Crystal record: CsLiZnF6 (P312)

CsLiZnF6 was derived from CsLiHgF6 (P312) by replacing Hg by Zn.

r2SCAN: meta-GGA DFT (our DFT code), gave the structure
HSE06: hybrid DFT (our DFT code), relaxed for itself
PBEsol: plane-wave DFT (our DFT code), relaxed for itself
PET-MAD-S 1.6: machine-learned potential, relaxed for itself

Computing times, on virtual CPUs of a shared AMD EPYC server
Method | k-points | One run
r2SCAN (our DFT code) | 7×7×5 | 49 s on 1 CPU
PBEsol (our DFT code) | 7×7×5 | 26 s on 1 CPU
r2SCAN+D3(BJ)-ATM (our DFT code) | 7×7×5 | 26 s on 1 CPU
HSE06 (our DFT code) | 7×7×5 | 59 s on 4 CPUs
PET-MAD-S 1.6 | n/a | under 1 s on 1 CPU
One run is the wall time to compute the 9-atom cell from scratch, at fixed geometry with those k-points, plus any analysis of its bands, orbitals and charges, which differs between methods.

HSE06 tends to make a metal's bands too wide and its moments too large, so a GGA is often nearer to measurement. The density of states is a broadened average over interpolated bands, and can be 20% or more from the value at the Fermi level itself.

The crystal is trigonal (P312). Its primitive cell in extended XYZ format, in Å:
9
Lattice="5.1731 0 0 -2.5865 4.48 0 0 0 6.388" pbc="T T T"
Li 0 2.987 3.194
F 4.121 1.681 4.278
F 1.657 2.729 4.278
F 1.982 0.071 4.278
F 3.192 0.071 2.11
F 1.052 1.681 2.11
F 3.516 2.729 2.11
Cs 0 0 0
Zn 2.587 1.493 3.194

At 0 K, r2SCAN finds no imaginary vibration at the zone centre, though HSE06 finds it unstable, with imaginary vibration at the zone centre (down to 459i cm⁻¹).

Property | r2SCAN | HSE06 | PBEsol | PET-MAD-S 1.6
Formation energy (eV/atom) | −2.156 | −1.862 | −1.995 | −2.180
Volume per atom (Å³) | 16.45 | 17.00 | 16.23 | 16.58
Bulk modulus (GPa) | n/a | n/a | 23 | 22
Density of states at E_F (states/eV per atom) | 1.11 | 0.88 | 1.17 | n/a
Shear modulus (GPa) | n/a | n/a | 8 | 10
Debye temperature from elasticity (K) | n/a | n/a | 199 | 220
Highest phonon at Γ (cm⁻¹) | 485 | 470 | 458 | 484

It has no band gap in r2SCAN, and the states at the Fermi level are mainly F p. It has none in HSE06 either. Local-orbital LDA in the program SIESTA disagrees on the volume per atom, giving 14.48 Å³.